Relaxed structures: Zn5SeTe4

Films of Zn5SeTe4 with (010) faces were cut to different thicknesses. Each has the bulk's composition, and bare surfaces. Indices refer to the conventional cell of the ordered crystal (Cm). On the cubic axes of the simpler crystal in which Se and Te aren't told apart, (010) is of the type {110}. The in-plane lattice was held at the bulk's, and all atoms relaxed.

The (010) surface of Zn5SeTe4 (Cm), 4.2 Å film, relaxed in r2SCAN (VASP):
20
Lattice="12.7527 -0.0056 0 -2.8239 10.0419 0 0 0 15.119" pbc="T T F"
Te 0.196 4.422 6.193
Te 1.665 8.49 6.165
Te 11.491 0.366 6.254
Te 5.931 2.489 6.252
Se 7.302 6.437 6.556
Zn 0.534 2.027 7.145
Zn 6.205 0.09 7.212
Zn 1.923 6.108 7.163
Zn 7.587 4.175 7.337
Zn 8.929 8.045 7.306
Zn 3.964 3.026 7.813
Zn -0.201 9.199 7.782
Zn 11.169 5.109 7.907
Zn 9.711 1.084 7.956
Zn 5.498 7.045 7.974
Se 2.338 1.419 8.563
Te 3.703 5.39 8.865
Te -1.857 7.513 8.867
Te 5.16 9.44 8.926
Te 9.453 3.466 8.954

The (010) surface of Zn5SeTe4 (Cm), 4.2 Å film, relaxed in PBEsol (GPAW):
20
Lattice="12.6363 -0.0017 0 -2.795 9.9517 0 0 0 15.119" pbc="T T F"
Te 11.382 0.365 6.249
Te 5.883 2.464 6.249
Te 0.195 4.385 6.175
Te 1.656 8.416 6.168
Se 7.23 6.387 6.542
Zn 0.524 2.013 7.142
Zn 6.155 0.089 7.225
Zn 1.901 6.051 7.172
Zn 7.519 4.141 7.342
Zn 8.857 7.975 7.311
Zn 3.937 3 7.808
Zn -0.197 9.118 7.777
Zn 9.616 1.075 7.947
Zn 11.075 5.064 7.894
Zn 5.445 6.988 7.977
Se 2.31 1.412 8.577
Te 3.667 5.342 8.87
Te -1.833 7.441 8.87
Te 5.116 9.36 8.944
Te 9.372 3.439 8.951

The (010) surface of Zn5SeTe4 (Cm), 6.4 Å film, relaxed in r2SCAN (VASP):
30
Lattice="12.7527 -0.0056 0 -2.8239 10.0419 0 0 0 17.2381" pbc="T T F"
Te 11.415 0.442 6.302
Te 5.629 2.574 6.291
Te 0.078 4.42 6.285
Te 1.378 8.591 6.274
Se 7.119 6.516 6.478
Zn 6.133 0.127 6.919
Zn 1.885 6.146 6.909
Zn 0.614 1.996 7.004
Zn 7.516 4.205 6.968
Zn 8.919 8.012 6.966
Zn 10.197 0.906 8.619
Se 2.33 1.425 8.619
Zn 4.377 2.9 8.619
Te 9.393 3.463 8.619
Zn -1.102 4.886 8.619
Te 3.721 5.481 8.619
Zn 5.972 6.923 8.619
Te -1.918 7.432 8.619
Zn 0.214 9.049 8.619
Te 5.153 9.471 8.619
Zn 0.614 1.996 10.234
Zn 6.133 0.127 10.319
Zn 7.516 4.205 10.271
Zn 1.885 6.146 10.329
Zn 8.919 8.012 10.272
Se 7.119 6.516 10.76
Te 11.415 0.442 10.936
Te 5.629 2.574 10.948
Te 0.078 4.42 10.954
Te 1.378 8.591 10.965

The (010) surface of Zn5SeTe4 (Cm), 6.4 Å film, relaxed in PBEsol (GPAW):
30
Lattice="12.6363 -0.0017 0 -2.795 9.9517 0 0 0 17.2381" pbc="T T F"
Te 11.294 0.449 6.311
Te 5.577 2.549 6.302
Te 0.066 4.391 6.293
Te 1.361 8.52 6.289
Se 7.045 6.461 6.472
Zn 1.866 6.095 6.944
Zn 6.083 0.123 6.952
Zn 0.595 1.985 7.021
Zn 7.452 4.166 6.995
Zn 8.835 7.947 6.99
Zn 10.109 0.904 8.619
Se 2.313 1.415 8.619
Zn 4.357 2.858 8.619
Te 9.326 3.436 8.619
Zn -1.076 4.849 8.619
Te 3.704 5.418 8.619
Zn 5.935 6.846 8.619
Te -1.889 7.368 8.619
Zn 0.219 8.976 8.619
Te 5.129 9.374 8.619
Zn 0.595 1.985 10.217
Zn 7.452 4.166 10.243
Zn 8.835 7.947 10.249
Zn 6.083 0.123 10.286
Zn 1.866 6.095 10.294
Se 7.045 6.461 10.766
Te 11.294 0.449 10.927
Te 5.577 2.549 10.936
Te 0.066 4.391 10.945
Te 1.361 8.52 10.949

The (010) surface of Zn5SeTe4 (Cm), 8.5 Å film, relaxed in r2SCAN (VASP):
40
Lattice="12.7527 -0.0056 0 -2.8239 10.0419 0 0 0 19.3571" pbc="T T F"
Te 11.419 0.455 6.226
Te 5.631 2.556 6.212
Te 1.367 8.586 6.239
Te 0.093 4.437 6.254
Se 7.106 6.517 6.457
Zn 6.094 0.128 6.97
Zn 7.449 4.213 7.022
Zn 1.849 6.173 7.019
Zn 8.854 8.051 7.032
Zn 0.538 2.028 7.106
Zn 10.079 0.96 8.425
Zn 4.297 2.891 8.452
Zn -1.231 4.961 8.454
Zn 5.914 6.925 8.533
Zn 0.114 9.094 8.494
Te 9.321 3.498 8.649
Te 5.111 9.465 8.648
Se 2.26 1.453 8.704
Te 3.689 5.471 8.696
Te -2.009 7.486 8.694
Te 11.477 0.447 10.662
Te 5.779 2.462 10.663
Te 0.147 4.447 10.709
Se 7.224 6.472 10.653
Te 1.533 8.521 10.708
Zn 0.95 1.907 10.824
Zn 7.902 4.071 10.863
Zn 2.291 5.984 10.932
Zn 9.262 7.909 10.905
Zn 3.734 9.979 10.903
Zn 9.637 1.149 12.338
Zn 3.89 3.033 12.326
Zn 5.503 7.046 12.251
Zn -0.339 9.237 12.335
Zn 11.059 5.146 12.387
Se 2.141 1.499 12.9
Te 9.155 3.562 13.118
Te 3.631 5.478 13.131
Te 10.596 7.574 13.145
Te 5.058 9.455 13.103

The (010) surface of Zn5SeTe4 (Cm), 8.5 Å film, relaxed in PBEsol (GPAW):
40
Lattice="12.6363 -0.0017 0 -2.795 9.9517 0 0 0 19.3571" pbc="T T F"
Te 11.307 0.462 6.241
Te 5.572 2.533 6.239
Te 0.093 4.392 6.258
Te 1.352 8.507 6.258
Se 7.027 6.472 6.46
Zn 6.026 0.128 7.023
Zn 1.832 6.11 7.048
Zn 0.534 2.008 7.133
Zn 7.377 4.183 7.052
Zn 8.77 7.99 7.063
Zn 9.99 0.958 8.431
Zn 4.264 2.861 8.471
Zn -1.199 4.919 8.451
Zn 5.86 6.865 8.543
Zn 0.121 9.009 8.502
Se 2.246 1.436 8.722
Te 9.248 3.475 8.663
Te 3.66 5.418 8.717
Te -1.98 7.417 8.704
Te 5.075 9.382 8.674
Te 11.376 0.441 10.64
Se 7.166 6.411 10.635
Te 5.735 2.44 10.653
Te 0.154 4.407 10.683
Te 1.532 8.452 10.694
Zn 0.94 1.89 10.814
Zn 7.837 4.033 10.856
Zn 2.274 5.935 10.926
Zn 9.185 7.836 10.886
Zn 3.722 9.894 10.906
Zn 5.455 6.983 12.224
Zn 9.548 1.134 12.31
Zn 3.849 3.015 12.294
Zn 10.947 5.103 12.334
Zn -0.339 9.159 12.305
Se 2.106 1.497 12.897
Te 9.068 3.53 13.099
Te 3.592 5.439 13.116
Te 10.493 7.508 13.118
Te 5.014 9.367 13.1
